Relaxed structures: TaSi5C6

The amount of P in TaSi5C6 was varied, by putting it in place of one C atom (site 1 of 6) in cells of 48 and 12 atoms. In each cell the atoms and the lattice relaxed.

P substituting for C (site 1 of 6) in TaSi5C6 (P3m1), 4.17% P, relaxed in r2SCAN (VASP):
{"group": "P3m1", "cell": {"a": 6.281, "c": 15.801}, "sites": [["C", "1a", 0, 0, 0.6161], ["C", "1b", "1/3", "2/3", 0.4584], ["C", "1b", "1/3", "2/3", 0.7727], ["C", "1c", "2/3", "1/3", 0.296], ["C", "1c", "2/3", "1/3", 0.9769], ["C", "3d", 0.0007, 0.5004, 0.1361], ["C", "3d", 0.1685, 0.3369, 0.2989], ["C", "3d", 0.1716, 0.3431, 0.9711], ["C", "3d", 0.3336, 0.1668, 0.4561], ["C", "3d", 0.3382, 0.1691, 0.7739], ["C", "3d", 0.5002, 0.0004, 0.6159], ["P", "1a", 0, 0, 0.1273], ["Si", "1a", 0, 0, 0.4957], ["Si", "1a", 0, 0, 0.9811], ["Si", "1b", "1/3", "2/3", 0.34], ["Si", "1b", "1/3", "2/3", 0.6548], ["Si", "1c", "2/3", "1/3", 0.1748], ["Si", "3d", 0.0009, 0.5005, 0.0107], ["Si", "3d", 0.1812, 0.3623, 0.1796], ["Si", "3d", 0.3341, 0.1671, 0.655], ["Si", "3d", 0.3347, 0.1674, 0.3361], ["Si", "3d", 0.5004, 0.0008, 0.4962], ["Ta", "1c", "2/3", "1/3", 0.8354], ["Ta", "3d", 0.1658, 0.3316, 0.8323]]}

P substituting for C (site 1 of 6) in TaSi5C6 (P3m1), 4.17% P, relaxed in PBEsol (VASP):
{"group": "P3m1", "cell": {"a": 6.274, "c": 15.792}, "sites": [["C", "1a", 0, 0, 0.6163], ["C", "1b", "1/3", "2/3", 0.4587], ["C", "1b", "1/3", "2/3", 0.7737], ["C", "1c", "2/3", "1/3", 0.2958], ["C", "1c", "2/3", "1/3", 0.9768], ["C", "3d", 0.0004, 0.5002, 0.1358], ["C", "3d", 0.1684, 0.3367, 0.299], ["C", "3d", 0.1721, 0.3442, 0.9704], ["C", "3d", 0.3336, 0.1668, 0.4563], ["C", "3d", 0.3391, 0.1696, 0.7744], ["C", "3d", 0.5002, 0.0003, 0.6163], ["P", "1a", 0, 0, 0.1255], ["Si", "1a", 0, 0, 0.4957], ["Si", "1a", 0, 0, 0.9786], ["Si", "1b", "1/3", "2/3", 0.34], ["Si", "1b", "1/3", "2/3", 0.6551], ["Si", "1c", "2/3", "1/3", 0.1745], ["Si", "3d", 0.0009, 0.5005, 0.011], ["Si", "3d", 0.181, 0.362, 0.1796], ["Si", "3d", 0.3341, 0.1671, 0.6552], ["Si", "3d", 0.3348, 0.1674, 0.336], ["Si", "3d", 0.5004, 0.0008, 0.4963], ["Ta", "1c", "2/3", "1/3", 0.8367], ["Ta", "3d", 0.1654, 0.3308, 0.8324]]}

P substituting for C (site 1 of 6) in TaSi5C6 (P3m1), 16.7% P, relaxed in r2SCAN (VASP):
12
Lattice="1.5866 -2.7481 0 -3.1733 0 0 0 0 -17.2552" pbc="T T T"
C -1.587 -0.916 -16.434
Si 0 0 -16.313
Ta -1.587 -0.916 -14.069
C 0 -1.832 -13.074
Si 0 -1.832 -11.212
C 0 0 -10.593
Si 0 0 -8.708
C 0 -1.832 -8.079
Si 0 -1.832 -6.199
C -1.587 -0.916 -5.586
Si -1.587 -0.916 -3.701
P 0 0 -2.571

P substituting for C (site 1 of 6) in TaSi5C6 (P3m1), 16.7% P, relaxed in PBEsol (VASP):
12
Lattice="1.5828 -2.7415 0 -3.1656 0 0 0 0 -17.0019" pbc="T T T"
C -1.583 -0.914 -16.278
Si 0 0 -16.168
Ta -1.583 -0.914 -13.933
C 0 -1.828 -12.938
Si 0 -1.828 -11.072
C 0 0 -10.456
Si 0 0 -8.569
C 0 -1.828 -7.941
Si 0 -1.828 -6.061
C -1.583 -0.914 -5.447
Si -1.583 -0.914 -3.566
P 0 0 -2.398

P substituting for C (site 1 of 6) in TaSi5C6 (P3m1), 16.7% P, relaxed in PBE (GPAW):
12
Lattice="1.5944 -2.7616 0 -3.1888 0 0 0 0 -17.465" pbc="T T T"
C -1.594 -0.921 -16.599
Si 0 0 -16.46
Ta -1.594 -0.921 -14.223
C 0 -1.841 -13.218
Si 0 -1.841 -11.343
C 0 0 -10.721
Si 0 0 -8.822
C 0 -1.841 -8.189
Si 0 -1.841 -6.297
C -1.594 -0.921 -5.679
Si -1.594 -0.921 -3.784
P 0 0 -2.62
